Computed properties of CsRbPdH2 (R3m)

The starting structure is a calculated one from the Open Quantum Materials Database.

How was it computed?
The geometry is from HSE06 (VASP, 520 eV cutoff) under symmetry constraints. Single-point runs followed with RPA@r2SCAN (VASP). Values from r2SCAN (VASP) follow a separate relaxation.

Computing times, on virtual CPUs of a shared Intel Xeon server
Method | k-points | One run
HSE06 (VASP) | 4×4×4 | not given
r2SCAN (VASP) | 6×6×6 | not given
rSCAN (GPAW) | 6×6×6 | 3.5 min on 2 CPUs
HSEsol (VASP) | 3×3×3 | not given
RPA@r2SCAN (VASP) | n/a | not given
One run is the wall time to compute the 5-atom cell from scratch, at fixed geometry with those k-points, plus any analysis of its bands, orbitals and charges, which differs between methods. Semilocal runs correct the energies, forces and stresses of HSE06 (VASP) for a coarse k-mesh, and a single run's time leaves them out. The RPA's time for a cell covers about twenty starts of its program, on the primitive cell and several k-meshes, which count as one run.

The RPA's numerical error is about 5 meV per atom in a crystal with a clear gap and 15 in one without, or at times three times that, so it doesn't resolve smaller differences.

What does the calculation predict?
Property | Method and value
Band gap (eV) | HSE06 gives 2.64, r2SCAN gives 2.14
Formation energy (eV/atom) | HSE06 gives −0.324, r2SCAN gives −0.294, RPA@r2SCAN gives −0.265
Volume per atom (Å³) | HSE06 gives 31.51, r2SCAN gives 30.94
Harmonic-mean electron mass (m_e) | r2SCAN gives 0.770

In HSE06 the gap is indirect. N12 in the program VASP disagrees on the formation energy, giving −0.112 eV/atom.

What is known of its stability?
At 0 K, PBEsol in the program Quantum ESPRESSO finds no imaginary vibration at the zone centre.

Where are the atoms?
The crystal is trigonal (R3m). Its primitive cell in extended XYZ format, in Å:
5
Lattice="-5.4084 0 0 2.7042 -4.6838 0 2.7042 1.5613 6.2189" pbc="T T T"
H -2.704 -1.561 0.218
H 0 0 3.064
Rb 2.704 -1.561 3.139
Pd 0 0 4.735
Cs 0 0 0.01